Crystal record: TiGePTe2 (R3m)

The starting structure is that of Ti2Te2P (R-3m), with half of the Ti replaced by Ge in one ordered arrangement.

We optimised the atoms and lattice with plane-wave PBE+D3(BJ), keeping the symmetry. For comparison we relaxed it with r2SCAN+D3(BJ)-ATM.

Computing times, on virtual CPUs of a shared Intel Xeon (Granite Rapids) server
Method | k-points | One run
PBE+D3(BJ) | 12×12×12 | 4.7 min on 1 CPU
r2SCAN+D3(BJ)-ATM | 12×12×12 | 2.2 min on 2 CPUs
One run is the wall time to compute the 5-atom cell from scratch, at fixed geometry with those k-points, plus any analysis of its bands, orbitals and charges, which differs between methods.

The density of states is a broadened average over interpolated bands, and can be 20% or more from the value at the Fermi level itself. The formation energy's elemental references include orthorhombic P. The k-mesh alone can make changes of about 3% in the density of states, so its trend here is hardly resolved.

Trigonal, R3m (No. 160, hexagonal axes), with a = 3.593 Å, c = 29.785 Å
P 3a (0, 0, 0.0045)
Ti 3a (0, 0, 0.3846)
Ge 3a (0, 0, 0.6145)
Te 3a (0, 0, 0.2172), 3a (0, 0, 0.7791)

Property | PBE+D3(BJ) | r2SCAN+D3(BJ)-ATM
Formation energy (eV/atom) | −0.364 | −0.378
Volume per atom (Å³) | 22.20 | 23.65
Bulk modulus (GPa) | 42 | n/a
Density of states at E_F (states/eV per atom) | 0.44 | 0.38
Shear modulus (GPa) | 20 | n/a
Highest phonon at Γ (cm⁻¹) | 291 | n/a

It has no band gap in PBE+D3(BJ), and the states at the Fermi level are mainly Te p and Ti d.

At 0 K, PBE+D3(BJ) finds no imaginary vibration at the zone centre.